Computed properties of GaLuO3 (R3m)

This crystal was modelled from GaAlO3 (R3m; itself made from Al2O3 by substitution) by replacing Al by Lu.

How was it computed?
Structure relaxed by PBEsol in the program VASP. Also run on that structure: the hybrid HSE06 (VASP). Relaxed separately: the machine-learned potential MACE-MPA-0 and SCAN (VASP).

Computing times, on virtual CPUs of a shared Intel Xeon server
Method | k-points | One run
PBEsol (VASP) | 9×9×9 | 88 s on 1 CPU
SCAN (VASP) | 9×9×9 | 3.1 min on 2 CPUs
HSE06 (VASP) | 5×5×5 | 13 min on 8 CPUs
MACE-MPA-0 | n/a | under 1 s on 1 CPU
One run is the wall time to compute the 5-atom cell from scratch, at fixed geometry with those k-points, plus any analysis of its bands, orbitals and charges, which differs between methods.

A machine-learned potential finds that this structure, once disturbed, distorts and gains at least 275 meV per atom.

Where are the atoms?
data_GaLuO3
_symmetry_space_group_name_H-M 'R3m'
_symmetry_Int_Tables_number 160
_cell_length_a 3.403
_cell_length_b 3.403
_cell_length_c 18.939
_cell_angle_alpha 90
_cell_angle_beta 90
_cell_angle_gamma 120
loop_
_atom_site_label
_atom_site_fract_x
_atom_site_fract_y
_atom_site_fract_z
O1 0 0 0.041
O2 0 0 0.5745
O3 0 0 0.8134
Lu1 0 0 0.6874
Ga1 0 0 0.1867

Lu has 5 O at 2.00 to 2.39 Å; Ga has 6 O at 2.11 to 2.22 Å.

What does the calculation predict?
Band gap (eV): PBEsol gives 1.33, HSE06 gives 2.91, SCAN gives 1.85
Formation energy (eV/atom): PBEsol gives −2.375, MACE-MPA-0 gives −2.526, SCAN gives −2.536
Volume per atom (Å³): PBEsol gives 12.67, MACE-MPA-0 gives 12.97, SCAN gives 12.58
Mean static permittivity: PBEsol gives 51.5
Harmonic-mean electron mass (m_e): PBEsol gives 0.243
Harmonic-mean hole mass (m_e): PBEsol gives 1.68
Mean electronic permittivity: PBEsol gives 5.08

In PBEsol the gap is indirect; the valence edge is mainly O p; the conduction edge is mainly Ga s and O s.

What is known of its stability?
At 0 K, PBEsol finds it unstable against strain.